Relaxed structures: Mg3Al2O6

One point defect at a time was put into Mg3Al2O6: Mg vacancy (site 2 of 3); Al vacancy (6-fold site). The perfect cell has 44 atoms. Its lattice was held, and the atoms relaxed.

A neutral Mg vacancy (site 2 of 3) in Mg3Al2O6 (R3m), 44-atom cell, spin-polarized, relaxed in r2SCAN (VASP):
{"group": "R3m", "cell": {"a": 6.269, "c": 40.34}, "sites": [["Al", "3a", 0, 0, 0.0036], ["Al", "3a", 0, 0, 0.1358], ["Al", "9b", 0.0021, 0.5011, 0.0023], ["Al", "9b", 0.1673, 0.3347, 0.4688], ["Mg", "3a", 0, 0, 0.7402], ["Mg", "3a", 0, 0, 0.8655], ["Mg", "9b", 0.0004, 0.5002, 0.7404], ["Mg", "9b", 0.1677, 0.3354, 0.1967], ["Mg", "9b", 0.1709, 0.3417, 0.5993], ["O", "3a", 0, 0, 0.0896], ["O", "3a", 0, 0, 0.1826], ["O", "3a", 0, 0, 0.3153], ["O", "3a", 0, 0, 0.6917], ["O", "3a", 0, 0, 0.8016], ["O", "3a", 0, 0, 0.9141], ["O", "9b", 0.0001, 0.5001, 0.8027], ["O", "9b", 0.0008, 0.5004, 0.0892], ["O", "9b", 0.0038, 0.5019, 0.6922], ["O", "9b", 0.167, 0.334, 0.647], ["O", "9b", 0.1687, 0.3373, 0.5151], ["O", "9b", 0.188, 0.3759, 0.2449]]}

A neutral Mg vacancy (site 2 of 3) in Mg3Al2O6 (R3m), 44-atom cell, spin-polarized, relaxed in PBEsol (Quantum ESPRESSO):
{"group": "R3m", "cell": {"a": 6.299, "c": 40.464}, "sites": [["Al", "3a", 0, 0, 0.0032], ["Al", "3a", 0, 0, 0.1358], ["Al", "9b", 0.1672, 0.3343, 0.4689], ["Al", "9b", 0.1673, 0.3346, 0.3357], ["Mg", "3a", 0, 0, 0.7405], ["Mg", "3a", 0, 0, 0.8654], ["Mg", "9b", 0, 0.5, 0.7405], ["Mg", "9b", 0.1673, 0.3346, 0.1972], ["Mg", "9b", 0.1702, 0.3404, 0.599], ["O", "3a", 0, 0, 0.0893], ["O", "3a", 0, 0, 0.1823], ["O", "3a", 0, 0, 0.3156], ["O", "3a", 0, 0, 0.6917], ["O", "3a", 0, 0, 0.8015], ["O", "3a", 0, 0, 0.9141], ["O", "9b", 0.0001, 0.5, 0.8023], ["O", "9b", 0.0007, 0.5003, 0.0891], ["O", "9b", 0.0026, 0.5013, 0.692], ["O", "9b", 0.1667, 0.3334, 0.6471], ["O", "9b", 0.1683, 0.3366, 0.5151], ["O", "9b", 0.1855, 0.371, 0.2453]]}

A neutral Al vacancy (6-fold site) in Mg3Al2O6 (R3m), 44-atom cell, spin-polarized, relaxed in r2SCAN (VASP):
{"group": "R3m", "cell": {"a": 6.269, "c": 40.34}, "sites": [["Al", "3a", 0, 0, 0.6361], ["Al", "9b", 0.0002, 0.5001, 0.5021], ["Al", "9b", 0.1668, 0.3336, 0.9697], ["Mg", "3a", 0, 0, 0.2421], ["Mg", "3a", 0, 0, 0.3658], ["Mg", "3a", 0, 0, 0.762], ["Mg", "9b", 0.0033, 0.5017, 0.7633], ["Mg", "9b", 0.1668, 0.3336, 0.6978], ["Mg", "9b", 0.1677, 0.3355, 0.574], ["O", "3a", 0, 0, 0.1945], ["O", "3a", 0, 0, 0.3026], ["O", "3a", 0, 0, 0.4147], ["O", "3a", 0, 0, 0.5889], ["O", "3a", 0, 0, 0.6827], ["O", "3a", 0, 0, 0.8096], ["O", "9b", 0.001, 0.5005, 0.3031], ["O", "9b", 0.0019, 0.501, 0.5902], ["O", "9b", 0.0547, 0.5274, 0.8118], ["O", "9b", 0.1673, 0.3347, 0.746], ["O", "9b", 0.1677, 0.3353, 0.0161], ["O", "9b", 0.1932, 0.3865, 0.5255]]}

A neutral Al vacancy (6-fold site) in Mg3Al2O6 (R3m), 44-atom cell, spin-polarized, relaxed in PBEsol (Quantum ESPRESSO):
{"group": "R3m", "cell": {"a": 6.299, "c": 40.464}, "sites": [["Al", "3a", 0, 0, 0.636], ["Al", "9b", 0.0002, 0.5001, 0.5021], ["Al", "9b", 0.1667, 0.3335, 0.9696], ["Mg", "3a", 0, 0, 0.2423], ["Mg", "3a", 0, 0, 0.366], ["Mg", "3a", 0, 0, 0.7619], ["Mg", "9b", 0.0035, 0.5018, 0.7636], ["Mg", "9b", 0.1669, 0.3337, 0.6977], ["Mg", "9b", 0.1677, 0.3355, 0.5737], ["O", "3a", 0, 0, 0.1946], ["O", "3a", 0, 0, 0.3024], ["O", "3a", 0, 0, 0.4149], ["O", "3a", 0, 0, 0.5888], ["O", "3a", 0, 0, 0.6826], ["O", "3a", 0, 0, 0.8096], ["O", "9b", 0.001, 0.5005, 0.3031], ["O", "9b", 0.0024, 0.5012, 0.5901], ["O", "9b", 0.0547, 0.5273, 0.8121], ["O", "9b", 0.1675, 0.335, 0.746], ["O", "9b", 0.1679, 0.3358, 0.016], ["O", "9b", 0.1932, 0.3865, 0.5253]]}
